Relaxed structures: AgCuAl2

Films of AgCuAl2 with (100) faces were cut to different thicknesses. Each has the bulk's composition, and bare surfaces. Indices refer to the conventional cell of the ordered crystal (Imm2). On the hexagonal axes of the simpler crystal in which Cu and Ag aren't told apart, (100) is of the type {11-20}. The in-plane lattice was held at the bulk's, and all atoms relaxed.

AgCuAl2 (Imm2), relaxed in PW91 (SIESTA):
{"group": "Imm2", "cell": {"a": 2.9, "b": 8.575, "c": 4.961}, "sites": [["Ag", "2a", 0, 0, 0.3433], ["Al", "4d", 0, 0.2419, 0.9953], ["Cu", "2b", 0, 0.5, 0.3328]]}

The (100) surface of AgCuAl2 (Imm2), 4.4 Å film, relaxed in PBE (Quantum ESPRESSO):
12
Lattice="8.5133 0 0 0 4.9716 0 0 0 15.9" pbc="T T F"
Ag 4.257 0.854 6.484
Al 2.14 2.392 6.511
Al 6.374 2.392 6.511
Cu 0 1.016 6.734
Cu 4.257 3.335 7.95
Ag 0 3.461 7.95
Al 2.166 4.864 7.95
Al 6.347 4.864 7.95
Cu 0 1.016 9.166
Ag 4.257 0.854 9.416
Al 2.14 2.392 9.389
Al 6.374 2.392 9.389

The (100) surface of AgCuAl2 (Imm2), 4.4 Å film, relaxed in PW91 (SIESTA):
12
Lattice="8.576 0 0 0 4.9616 0 0 0 15.9" pbc="T T F"
Ag 4.288 0.846 6.484
Al 2.155 2.4 6.476
Al 6.421 2.4 6.476
Cu 0 1.001 6.733
Cu 4.288 3.316 7.95
Ag 0 3.441 7.95
Al 2.178 4.86 7.95
Al 6.398 4.86 7.95
Cu 0 1.001 9.167
Ag 4.288 0.846 9.416
Al 2.155 2.4 9.424
Al 6.421 2.4 9.424

The (100) surface of AgCuAl2 (Imm2), 5.8 Å film, relaxed in PBE (Quantum ESPRESSO):
16
Lattice="8.5133 0 0 0 4.9716 0 0 0 17.35" pbc="T T F"
Ag 4.257 0.94 6.111
Al 2.031 2.301 6.785
Al 6.483 2.301 6.785
Cu 4.257 3.407 7.025
Cu 0 1.097 7.668
Al 2.253 4.787 7.669
Al 6.26 4.787 7.669
Ag 0 3.58 8.295
Ag 4.257 1.095 9.055
Al 2.003 2.301 9.681
Al 6.51 2.301 9.681
Cu 4.257 3.583 9.682
Cu 0 0.921 10.325
Al 2.226 4.787 10.565
Al 6.287 4.787 10.565
Ag 0 3.426 11.239

The (100) surface of AgCuAl2 (Imm2), 5.8 Å film, relaxed in PW91 (SIESTA):
16
Lattice="8.576 0 0 0 4.9616 0 0 0 17.35" pbc="T T F"
Ag 4.288 0.918 6.071
Al 2.035 2.301 6.733
Al 6.541 2.301 6.733
Cu 4.288 3.381 7.089
Cu 0 1.111 7.659
Al 2.259 4.778 7.684
Al 6.317 4.778 7.684
Ag 0 3.585 8.357
Ag 4.288 1.105 8.993
Al 2.029 2.297 9.666
Al 6.547 2.297 9.666
Cu 4.288 3.592 9.691
Cu 0 0.9 10.261
Al 2.253 4.782 10.617
Al 6.323 4.782 10.617
Ag 0 3.399 11.279

The (100) surface of AgCuAl2 (Imm2), 7.3 Å film, relaxed in PBE (Quantum ESPRESSO):
20
Lattice="8.5133 0 0 0 4.9716 0 0 0 18.8" pbc="T T F"
Ag 4.257 0.836 6.476
Al 2.147 2.4 6.567
Al 6.366 2.4 6.567
Cu 0 1.009 6.923
Cu 4.257 3.337 7.919
Ag 0 3.43 7.875
Al 2.152 4.906 7.855
Al 6.361 4.906 7.855
Ag 4.257 0.833 9.4
Cu 0 0.853 9.4
Al 2.148 2.448 9.4
Al 6.365 2.448 9.4
Cu 4.257 3.337 10.881
Ag 0 3.43 10.925
Al 2.152 4.906 10.945
Al 6.361 4.906 10.945
Cu 0 1.009 11.877
Al 2.147 2.4 12.233
Al 6.366 2.4 12.233
Ag 4.257 0.836 12.324

The (100) surface of AgCuAl2 (Imm2), 7.3 Å film, relaxed in PW91 (SIESTA):
20
Lattice="8.576 0 0 0 4.9616 0 0 0 18.8" pbc="T T F"
Ag 4.288 0.823 6.476
Al 2.164 2.412 6.529
Al 6.412 2.412 6.529
Cu 0 0.994 6.913
Ag 0 3.411 7.897
Al 2.164 4.9 7.863
Al 6.412 4.9 7.863
Cu 4.288 3.324 7.966
Ag 4.288 0.829 9.4
Cu 0 0.865 9.4
Al 2.163 2.439 9.4
Al 6.412 2.439 9.4
Cu 4.288 3.324 10.834
Ag 0 3.411 10.903
Al 2.164 4.9 10.937
Al 6.412 4.9 10.937
Cu 0 0.994 11.887
Ag 4.288 0.823 12.324
Al 2.164 2.412 12.271
Al 6.412 2.412 12.271

The (100) surface of AgCuAl2 (Imm2), 8.7 Å film, relaxed in PBE (Quantum ESPRESSO):
24
Lattice="8.5133 0 0 0 4.9716 0 0 0 20.25" pbc="T T F"
Ag 4.257 0.859 6.491
Al 2.147 2.413 6.574
Al 6.366 2.413 6.574
Cu 0 1.03 6.989
Al 2.147 4.913 7.836
Al 6.366 4.913 7.836
Ag 0 3.455 7.87
Cu 4.257 3.344 7.968
Ag 4.257 0.801 9.398
Al 2.143 2.438 9.411
Al 6.371 2.438 9.411
Cu 0 0.814 9.513
Cu 4.257 3.3 10.737
Al 2.114 4.924 10.839
Al 6.399 4.924 10.839
Ag 0 3.286 10.852
Cu 0 0.858 12.282
Ag 4.257 0.969 12.38
Al 2.11 2.427 12.414
Al 6.404 2.427 12.414
Cu 4.257 3.515 13.261
Al 2.11 4.898 13.676
Al 6.404 4.898 13.676
Ag 0 3.345 13.759

The (100) surface of AgCuAl2 (Imm2), 8.7 Å film, relaxed in PW91 (SIESTA):
24
Lattice="8.576 0 0 0 4.9616 0 0 0 20.25" pbc="T T F"
Ag 4.288 0.848 6.505
Al 2.16 2.419 6.542
Al 6.416 2.419 6.542
Cu 0 1.01 6.983
Ag 0 3.43 7.898
Al 2.157 4.905 7.86
Al 6.419 4.905 7.86
Cu 4.288 3.329 7.998
Ag 4.288 0.806 9.4
Al 2.16 2.437 9.407
Al 6.416 2.437 9.407
Cu 0 0.826 9.509
Cu 4.288 3.307 10.741
Ag 0 3.287 10.85
Al 2.128 4.917 10.843
Al 6.448 4.917 10.843
Cu 0 0.849 12.252
Ag 4.288 0.949 12.352
Al 2.131 2.424 12.39
Al 6.445 2.424 12.39
Cu 4.288 3.491 13.267
Ag 0 3.329 13.745
Al 2.128 4.899 13.708
Al 6.448 4.899 13.708
